Relaxed structures: Nb5WMn4

Films of Nb5WMn4 were cut with (110) or (101) faces. Each has the bulk's composition, and bare surfaces. Indices refer to the conventional cell of the ordered crystal (P4/mmm). On the cubic axes of the simpler crystal in which Mn and W aren't told apart, (110) is of the type {110} and (101) is of the type {510}. The in-plane lattice was held at the bulk's, and all atoms relaxed.

The (110) surface of Nb5WMn4 (P4/mmm), 8.7 Å film, spin-polarized, relaxed in PBEsol:
40
Lattice="15.3806 0 0 0 4.3365 0 0 0 19.5047" pbc="T T F"
W 7.69 0 6.441
Nb 6.065 2.168 6.425
Nb 9.316 2.168 6.425
Nb 0 2.168 6.539
Nb 3.031 2.168 6.531
Nb 12.35 2.168 6.531
Mn 1.521 0 6.731
Mn 4.542 0 6.68
Mn 10.839 0 6.68
Mn 13.86 0 6.731
Nb 6.063 0 8.635
Nb 9.317 0 8.635
Mn 4.533 2.168 8.648
W 7.69 2.168 8.625
Mn 10.848 2.168 8.648
Nb 0 0 8.691
Nb 3.034 0 8.686
Nb 12.346 0 8.686
Mn 1.513 2.168 8.663
Mn 13.868 2.168 8.663
Mn 1.513 0 10.841
Mn 13.868 0 10.841
Nb 0 2.168 10.814
Nb 3.034 2.168 10.819
Nb 12.346 2.168 10.819
Mn 4.533 0 10.857
W 7.69 0 10.88
Mn 10.848 0 10.857
Nb 6.063 2.168 10.869
Nb 9.317 2.168 10.869
Mn 1.521 2.168 12.773
Mn 4.542 2.168 12.825
Mn 10.839 2.168 12.825
Mn 13.86 2.168 12.773
Nb 0 0 12.965
Nb 3.031 0 12.974
Nb 12.35 0 12.974
Nb 6.065 0 13.08
Nb 9.316 0 13.08
W 7.69 2.168 13.064

The (101) surface of Nb5WMn4 (P4/mmm), 12.0 Å film, spin-polarized, relaxed in PBEsol:
40
Lattice="15.6833 0 0 0 3.0664 0 0 0 24.4402" pbc="T T F"
Nb 9.312 0 6.644
Mn 1.189 1.533 6.597
Mn 4.137 1.533 6.953
Nb 12.065 0 7.247
W 7.37 1.533 7.583
Nb 14.987 0 7.766
Nb 2.366 0 8.34
Mn 10.345 1.533 8.409
Nb 5.439 0 8.744
Mn 13.274 1.533 8.964
Mn 0.562 1.533 9.507
Nb 8.576 0 9.579
Mn 3.562 1.533 10.05
Nb 11.521 0 10.211
Nb 14.479 0 10.734
W 6.657 1.533 10.671
Nb 1.776 0 11.281
Mn 9.742 1.533 11.398
Nb 4.75 0 11.838
Mn 12.704 1.533 11.959
Mn 15.665 1.533 12.481
Nb 7.935 0 12.603
Mn 2.944 1.533 13.042
Nb 10.91 0 13.159
Nb 13.89 0 13.706
W 6.029 1.533 13.769
Nb 1.165 0 14.229
Mn 9.124 1.533 14.39
Nb 4.11 0 14.861
Mn 12.124 1.533 14.933
Mn 15.095 1.533 15.477
Nb 7.247 0 15.696
Mn 2.34 1.533 16.031
Nb 10.32 0 16.1
Nb 13.382 0 16.674
W 5.316 1.533 16.858
Nb 0.62 0 17.193
Mn 8.549 1.533 17.488
Nb 3.374 0 17.796
Mn 11.497 1.533 17.843

The (101) surface of Nb5WMn4 (P4/mmm), 12.0 Å film, spin-polarized, relaxed in r2SCAN:
40
Lattice="15.8028 0 0 0 3.0899 0 0 0 24.4402" pbc="T T F"
Mn 1.216 1.545 6.329
Nb 9.303 0 6.589
Mn 4.203 1.545 6.771
Nb 12.148 0 7.249
W 7.41 1.545 7.552
Nb 15.099 0 7.745
Nb 2.38 0 8.277
Mn 10.412 1.545 8.37
Nb 5.472 0 8.734
Mn 13.357 1.545 8.947
Mn 0.558 1.545 9.471
Nb 8.636 0 9.568
Mn 3.579 1.545 10.024
Nb 11.595 0 10.213
Nb 14.584 0 10.725
W 6.708 1.545 10.662
Nb 1.791 0 11.249
Mn 9.813 1.545 11.399
Nb 4.788 0 11.831
Mn 12.796 1.545 11.964
Mn 15.789 1.545 12.476
Nb 7.994 0 12.609
Mn 2.97 1.545 13.042
Nb 10.991 0 13.191
Nb 14.001 0 13.715
W 6.074 1.545 13.779
Nb 1.187 0 14.227
Mn 9.203 1.545 14.416
Nb 4.146 0 14.872
Mn 12.225 1.545 14.969
Mn 15.228 1.545 15.493
Nb 7.31 0 15.706
Mn 2.371 1.545 16.07
Nb 10.403 0 16.163
Nb 13.486 0 16.695
W 5.372 1.545 16.888
Nb 0.635 0 17.192
Mn 8.58 1.545 17.67
Nb 3.479 0 17.851
Mn 11.567 1.545 18.111
